Relaxed structures: RhSn2

In RhSn2, one Rh atom in 8 was replaced by Sc, Cr or Hf. All runs used one cell of 24 atoms, in which the atoms and the lattice relaxed.

RhSn2 (I4/mcm), relaxed in PBEsol (our DFT code):
{"group": "I4/mcm", "cell": {"a": 6.406, "c": 5.662}, "sites": [["Rh", "4a", 0, 0, 0.25], ["Sn", "8h", 0.1622, 0.3378, 0.5]]}

RhSn2 (I4/mcm), relaxed in vdW-DF3-opt1 (Quantum ESPRESSO):
{"group": "I4/mcm", "cell": {"a": 6.415, "c": 5.692}, "sites": [["Rh", "4a", 0, 0, 0.25], ["Sn", "8h", 0.1619, 0.3381, 0.5]]}

Sc substituting for Rh in RhSn2 (I4/mcm), 1 in 8, relaxed in PBEsol (our DFT code):
{"group": "I422", "cell": {"a": 9.183, "c": 11.342}, "sites": [["Rh", "2a", 0, 0, 0], ["Rh", "4c", 0, 0.5, 0], ["Rh", "4d", 0, 0.5, 0.25], ["Rh", "4e", 0, 0, 0.2607], ["Sc", "2b", 0, 0, 0.5], ["Sn", "16k", 0.0854, 0.2471, 0.8725], ["Sn", "16k", 0.0921, 0.2611, 0.3708]]}

Cr substituting for Rh in RhSn2 (I4/mcm), 1 in 8, spin-polarized, relaxed in PBEsol (our DFT code):
{"group": "I422", "cell": {"a": 9.104, "c": 11.247}, "sites": [["Cr", "2b", 0, 0, 0.5], ["Rh", "2a", 0, 0, 0], ["Rh", "4c", 0, 0.5, 0], ["Rh", "4d", 0, 0.5, 0.25], ["Rh", "4e", 0, 0, 0.2578], ["Sn", "16k", 0.0859, 0.2488, 0.8728], ["Sn", "16k", 0.0898, 0.2527, 0.3764]]}

Hf substituting for Rh in RhSn2 (I4/mcm), 1 in 8, relaxed in PBEsol (our DFT code):
{"group": "I422", "cell": {"a": 9.206, "c": 11.29}, "sites": [["Hf", "2b", 0, 0, 0.5], ["Rh", "2a", 0, 0, 0], ["Rh", "4c", 0, 0.5, 0], ["Rh", "4d", 0, 0.5, 0.25], ["Rh", "4e", 0, 0, 0.2608], ["Sn", "16k", 0.0856, 0.247, 0.872], ["Sn", "16k", 0.0932, 0.2617, 0.3727]]}

Hf substituting for Rh in RhSn2 (I4/mcm), 1 in 8, relaxed in vdW-DF3-opt1 (Quantum ESPRESSO):
{"group": "I422", "cell": {"a": 9.221, "c": 11.344}, "sites": [["Hf", "2b", 0, 0, 0.5], ["Rh", "2a", 0, 0, 0], ["Rh", "4c", 0, 0.5, 0], ["Rh", "4d", 0, 0.5, 0.25], ["Rh", "4e", 0, 0, 0.2611], ["Sn", "16k", 0.0858, 0.2468, 0.872], ["Sn", "16k", 0.0938, 0.262, 0.3726]]}
